Crystal record: CaMg2Pt2 (I4/mmm)

CaMg2Pt2 was modelled from CaMg2Au2 (I4/mmm) by replacing Au by Pt.

Our DFT code relaxed the cell in r2SCAN, with our DFT code's soft PAW datasets, plane waves to 500 eV, Gaussian smearing of 0.1 eV. A copy was also relaxed with the hybrid HSE06 (our DFT code).

Computing times, on virtual CPUs of a shared AMD EPYC server
Method | k-points | One run
r2SCAN (our DFT code) | 9×9×9 | 39 s on 1 CPU
SCAN (VASP) | 9×9×9 | not given
rMS-RPBEl (VASP) | 9×9×9 | not given
HSE06 (our DFT code) | 7×7×7 | 60 s on 4 CPUs
One run is the wall time to compute the 5-atom cell from scratch, at fixed geometry with those k-points, plus any analysis of its bands, orbitals and charges, which differs between methods.

The plasma energy is the unscreened one, from the bands' slopes on the Fermi surface, which was sampled on a fine grid of its own, and not on the k-mesh. It is not the plasmon's energy, which is shifted by transitions between bands. Among metals that have been measured, Drude fits to optical data mostly come within 10% of such values for simple and noble metals. They are up to about 40% lower for transition metals and their compounds, and lower still for strongly correlated ones. The mean over directions is a root mean square, and can be far from the value in any one direction: here the values in the basal plane and along c differ by a factor of up to 1.6. Spin-orbit coupling can matter with Pt: in tests on metals with 5d elements, it lowered the plasma energy by 5% typically and 17% at most. The resistivity is only the part that phonons cause in a perfect, ordered crystal, by the Boltzmann equation with harmonic phonons and no thermal expansion. In tests, half of 74 compounds measured 1.1 to 2 times r2SCAN's value, or 1.2 to 2.1 times PBEsol's, in part from their defects. A quarter measured more, carbides often several times as much, and a few about a third less than was computed. Spin-orbit coupling is left out, and can matter with Pt: in tests with Ta, W, Re, Ir and Pt, leaving it out put the resistivity 4 to 36% low. The mean over directions is the inverse of the mean conductivity, and is near a polycrystal's value. HSE06 tends to make a metal's bands too wide and its moments too large, so a GGA is often nearer to measurement.

The crystal is tetragonal, I4/mmm (No. 139), with a = 4.155 Å, c = 11.847 Å. Its sites are Mg 4d (0, 1/2, 1/4); Ca 2a (0, 0, 0); Pt 4e (0, 0, 0.3904).

At 0 K, r2SCAN finds no imaginary vibration in a supercell of 135 atoms.

Property | Method and value
Formation energy (eV/atom) | r2SCAN gives −0.844, HSE06 gives −0.853
Volume per atom (Å³) | r2SCAN gives 20.46, HSE06 gives 20.65
Resistivity from phonons at 300 K (mean over directions), in μΩ cm | r2SCAN gives 8.12
Drude plasma energy (mean over directions), in eV | r2SCAN gives 5.42

It has no band gap in r2SCAN. It has none in HSE06 either.